Relaxed structures: Ba3Fe2O5Br2

In Ba3Fe2O5Br2, one O atom in 10 (4-fold site) was replaced by N or F. All runs used one cell of 24 atoms, in which the atoms and the lattice relaxed.

Ba3Fe2O5Br2 (I213), spin-polarized, not the ground state, relaxed in r2SCAN:
{"group": "I2_13", "cell": {"a": 10.122}, "sites": [["Ba", "12b", 0, 0.25, 0.8469], ["Br", "8a", 0.0594, 0.4406, 0.5594], ["Fe", "8a", 0.155, 0.155, 0.155], ["O", "8a", 0.2407, 0.2593, 0.7407], ["O", "12b", 0, 0.25, 0.1091]]}

Ba3Fe2O5Br2 (I213), spin-polarized, not the ground state, relaxed in PBEsol:
{"group": "I2_13", "cell": {"a": 10.027}, "sites": [["Ba", "12b", 0, 0.25, 0.8466], ["Br", "8a", 0.0595, 0.4405, 0.5595], ["Fe", "8a", 0.1552, 0.1552, 0.1552], ["O", "8a", 0.2399, 0.2601, 0.7399], ["O", "12b", 0, 0.25, 0.1061]]}

Ba3Fe2O5Br2 (I213), spin-polarized, not the ground state, relaxed in r2SCAN+rVV10:
{"group": "I2_13", "cell": {"a": 10.074}, "sites": [["Ba", "12b", 0, 0.25, 0.8466], ["Br", "8a", 0.0592, 0.4408, 0.5592], ["Fe", "8a", 0.1553, 0.1553, 0.1553], ["O", "8a", 0.24, 0.26, 0.74], ["O", "12b", 0, 0.25, 0.1091]]}

N substituting for O (4-fold site) in Ba3Fe2O5Br2 (I213), 1 in 10, spin-polarized, not the ground state, relaxed in r2SCAN:
{"group": "R3", "cell": {"a": 14.417, "c": 8.63}, "sites": [["Ba", "9b", 0.1483, 0.7064, 0.1048], ["Ba", "9b", 0.1827, 0.4625, 0.5729], ["Br", "3a", 0, 0, 0.6146], ["Br", "9b", 0.0476, 0.5827, 0.4616], ["Fe", "3a", 0, 0, 0.1822], ["Fe", "9b", 0.0393, 0.2651, 0.272], ["N", "3a", 0, 0, 0.9863], ["O", "9b", 0.0041, 0.3815, 0.7442], ["O", "9b", 0.0045, 0.514, 0.0116], ["O", "9b", 0.1363, 0.0206, 0.2384]]}

N substituting for O (4-fold site) in Ba3Fe2O5Br2 (I213), 1 in 10, spin-polarized, not the ground state, relaxed in PBEsol:
{"group": "R3", "cell": {"a": 14.045, "c": 8.698}, "sites": [["Ba", "9b", 0.1514, 0.6997, 0.5983], ["Ba", "9b", 0.1757, 0.4599, 0.0582], ["Br", "3a", 0, 0, 0.1344], ["Br", "9b", 0.0347, 0.5766, 0.9571], ["Fe", "3a", 0, 0, 0.6866], ["Fe", "9b", 0.0434, 0.2678, 0.7666], ["N", "3a", 0, 0, 0.5027], ["O", "9b", 0.0024, 0.1195, 0.7664], ["O", "9b", 0.0057, 0.3797, 0.2389], ["O", "9b", 0.1577, 0.8158, 0.8399]]}

N substituting for O (4-fold site) in Ba3Fe2O5Br2 (I213), 1 in 10, spin-polarized, not the ground state, relaxed in r2SCAN+rVV10:
{"group": "R3", "cell": {"a": 14.353, "c": 8.577}, "sites": [["Ba", "9b", 0.1481, 0.7072, 0.1057], ["Ba", "9b", 0.1827, 0.4624, 0.5727], ["Br", "3a", 0, 0, 0.6133], ["Br", "9b", 0.048, 0.5828, 0.4616], ["Fe", "3a", 0, 0, 0.1813], ["Fe", "9b", 0.0393, 0.2645, 0.2727], ["N", "3a", 0, 0, 0.984], ["O", "9b", 0.0037, 0.3821, 0.7448], ["O", "9b", 0.0052, 0.515, 0.0132], ["O", "9b", 0.1373, 0.0223, 0.2365]]}

F substituting for O (4-fold site) in Ba3Fe2O5Br2 (I213), 1 in 10, spin-polarized, not the ground state, relaxed in r2SCAN:
{"group": "R3", "cell": {"a": 14.48, "c": 8.567}, "sites": [["Ba", "9b", 0.1474, 0.7114, 0.1066], ["Ba", "9b", 0.1773, 0.4546, 0.5739], ["Br", "3a", 0, 0, 0.595], ["Br", "9b", 0.0559, 0.5857, 0.4655], ["F", "3a", 0, 0, 0.9631], ["Fe", "3a", 0, 0, 0.2027], ["Fe", "9b", 0.0381, 0.262, 0.2752], ["O", "9b", 0.0039, 0.3789, 0.7482], ["O", "9b", 0.0104, 0.5187, 0.0165], ["O", "9b", 0.1424, 0.0292, 0.2273]]}

F substituting for O (4-fold site) in Ba3Fe2O5Br2 (I213), 1 in 10, spin-polarized, not the ground state, relaxed in PBEsol:
{"group": "R3", "cell": {"a": 14.328, "c": 8.469}, "sites": [["Ba", "9b", 0.1471, 0.7141, 0.6076], ["Ba", "9b", 0.1772, 0.4545, 0.0757], ["Br", "3a", 0, 0, 0.0871], ["Br", "9b", 0.0573, 0.5863, 0.9639], ["F", "3a", 0, 0, 0.4601], ["Fe", "3a", 0, 0, 0.7037], ["Fe", "9b", 0.0379, 0.2603, 0.7771], ["O", "9b", 0.0043, 0.3821, 0.2478], ["O", "9b", 0.012, 0.5203, 0.5203], ["O", "9b", 0.1444, 0.034, 0.7239]]}

F substituting for O (4-fold site) in Ba3Fe2O5Br2 (I213), 1 in 10, spin-polarized, not the ground state, relaxed in r2SCAN+rVV10:
{"group": "R3", "cell": {"a": 14.406, "c": 8.516}, "sites": [["Ba", "9b", 0.1471, 0.7123, 0.1075], ["Ba", "9b", 0.1777, 0.455, 0.5734], ["Br", "3a", 0, 0, 0.5937], ["Br", "9b", 0.0561, 0.5859, 0.4651], ["F", "3a", 0, 0, 0.9613], ["Fe", "3a", 0, 0, 0.2022], ["Fe", "9b", 0.0379, 0.2612, 0.2758], ["O", "9b", 0.0037, 0.3795, 0.7487], ["O", "9b", 0.0112, 0.5196, 0.0183], ["O", "9b", 0.1433, 0.031, 0.2255]]}
